Relaxed structures: Ru2Pt

In Ru2Pt, every Pt atom was replaced by Co or Ni. Each began in the structure of Ru2Pt, and the atoms and the lattice relaxed within its symmetry.

Ru2Pt (P-62m), relaxed in PBEsol (VASP):
{"group": "P-62m", "cell": {"a": 4.706, "c": 4.337}, "sites": [["Pt", "2d", "1/3", "2/3", 0.5], ["Ru", "1b", 0, 0, 0.5], ["Ru", "3f", 0, 0.3287, 0]]}

Ru2Pt (P-62m), relaxed in PBE (Quantum ESPRESSO):
{"group": "P-62m", "cell": {"a": 4.761, "c": 4.383}, "sites": [["Pt", "2d", "1/3", "2/3", 0.5], ["Ru", "1b", 0, 0, 0.5], ["Ru", "3f", 0, 0.3281, 0]]}

Ru2Pt (P-62m), relaxed in TPSS (VASP):
{"group": "P-62m", "cell": {"a": 4.734, "c": 4.364}, "sites": [["Pt", "2d", "1/3", "2/3", 0.5], ["Ru", "1b", 0, 0, 0.5], ["Ru", "3f", 0, 0.3282, 0]]}

Ru2Co (P-62m), relaxed in PBEsol (VASP):
{"group": "P-62m", "cell": {"a": 4.541, "c": 4.126}, "sites": [["Co", "2d", "1/3", "2/3", 0.5], ["Ru", "1b", 0, 0, 0.5], ["Ru", "3f", 0, 0.3424, 0]]}

Ru2Co (P-62m), relaxed in PBE (Quantum ESPRESSO):
{"group": "P-62m", "cell": {"a": 4.593, "c": 4.172}, "sites": [["Co", "2d", "1/3", "2/3", 0.5], ["Ru", "1b", 0, 0, 0.5], ["Ru", "3f", 0, 0.3422, 0]]}

Ru2Ni (P-62m), relaxed in PBE (Quantum ESPRESSO):
{"group": "P-62m", "cell": {"a": 4.618, "c": 4.191}, "sites": [["Ni", "2d", "1/3", "2/3", 0.5], ["Ru", "1b", 0, 0, 0.5], ["Ru", "3f", 0, 0.3399, 0]]}

Ru2Ni (P-62m), relaxed in TPSS (VASP):
{"group": "P-62m", "cell": {"a": 4.583, "c": 4.162}, "sites": [["Ni", "2d", "1/3", "2/3", 0.5], ["Ru", "1b", 0, 0, 0.5], ["Ru", "3f", 0, 0.3404, 0]]}

Ru2Co (P-62m), held on the lattice of Ru2Pt, spin-polarized, relaxed in PBEsol (VASP):
{"group": "P-62m", "cell": {"a": 4.707, "c": 4.337}, "sites": [["Co", "2d", "1/3", "2/3", 0.5], ["Ru", "1b", 0, 0, 0.5], ["Ru", "3f", 0, 0.3391, 0]]}

Ru2Co (P-62m), held on the lattice of Ru2Pt, spin-polarized, relaxed in PBE (Quantum ESPRESSO) (doubtful):
{"group": "P-62m", "cell": {"a": 4.761, "c": 4.383}, "sites": [["Co", "2d", "1/3", "2/3", 0.5], ["Ru", "1b", 0, 0, 0.5], ["Ru", "3f", 0, 0.3373, 0]]}
